Relaxed structures: HfZrO4

Hydrostatic pressure was applied to HfZrO4. The atoms and the lattice relaxed at each pressure.

HfZrO4 (Pc), at 1.5 GPa, relaxed in PBE:
{"group": "Pc", "cell": {"a": 5.159, "b": 5.221, "c": 5.344, "beta": 99.59}, "sites": [["Hf", "2a", 0.7231, 0.207, 0.2918], ["O", "2a", 0.067, 0.4182, 0.3449], ["O", "2a", 0.4505, 0.0079, 0.978], ["O", "2a", 0.5524, 0.4933, 0.0232], ["O", "2a", 0.9316, 0.0794, 0.6522], ["Zr", "2a", 0.2754, 0.2929, 0.71]]}

HfZrO4 (Pc), at 3 GPa, relaxed in PBE:
{"group": "Pc", "cell": {"a": 5.142, "b": 5.218, "c": 5.32, "beta": 99.49}, "sites": [["Hf", "2a", 0.7226, 0.2074, 0.2919], ["O", "2a", 0.0692, 0.414, 0.3411], ["O", "2a", 0.4495, 0.0084, 0.9793], ["O", "2a", 0.5535, 0.4928, 0.0219], ["O", "2a", 0.9295, 0.0836, 0.6559], ["Zr", "2a", 0.2757, 0.2926, 0.7099]]}

HfZrO4 (Pc), at 4.5 GPa, relaxed in PBE:
{"group": "Pc", "cell": {"a": 5.122, "b": 5.218, "c": 5.29, "beta": 99.33}, "sites": [["Hf", "2a", 0.7222, 0.2078, 0.2919], ["O", "2a", 0.0724, 0.4078, 0.3357], ["O", "2a", 0.4483, 0.0091, 0.9809], ["O", "2a", 0.5546, 0.4921, 0.0203], ["O", "2a", 0.9263, 0.0897, 0.6612], ["Zr", "2a", 0.276, 0.2922, 0.7099]]}
